Tetragonal Sr6SnGeO2 from first principles

Sr6SnGeO2 was built from Sr3SnO (Pm-3m) by making a 1 + 1 superlattice of Sn and Ge (110) planes.

Method
The DFT code relaxed the cell in PBEsol, with the DFT code's soft PAW datasets, plane waves to 420 eV, Gaussian smearing of 0.02 eV. A copy was also relaxed with the machine-learned potential MACE-MPA-0+D3(BJ) and r2SCAN.

Computing times, on virtual CPUs of a shared Intel Xeon (Granite Rapids) server
Method | k-points | One run
PBEsol | 5×4×4 | 17 s on 1 CPU
r2SCAN | 5×4×4 | 30 s on 1 CPU
MACE-MPA-0+D3(BJ) | n/a | under 1 s on 1 CPU
One run is the wall time to compute the 10-atom cell from scratch, at fixed geometry with those k-points, plus any analysis of its bands, orbitals and charges, which differs between methods.

Properties
Formation energy (eV/atom): PBEsol gives −1.525, MACE-MPA-0+D3(BJ) gives −1.609, r2SCAN gives −1.641
Volume per atom (Å³): PBEsol gives 25.69, MACE-MPA-0+D3(BJ) gives 25.67, r2SCAN gives 26.46

It has no band gap in PBEsol.

Stability
At 0 K, PBEsol finds a vibration that is very soft or unstable.

Structure
data_Sr6SnGeO2
_symmetry_space_group_name_H-M 'P4/mmm'
_symmetry_Int_Tables_number 123
_cell_length_a 7.138
_cell_length_b 7.138
_cell_length_c 5.042
_cell_angle_alpha 90
_cell_angle_beta 90
_cell_angle_gamma 90
loop_
_atom_site_label
_atom_site_fract_x
_atom_site_fract_y
_atom_site_fract_z
O1 0 0.5 0.5
Sr1 0.2468 0.2468 0.5
Sr2 0 0.5 0
Ge1 0 0 0
Sn1 0.5 0.5 0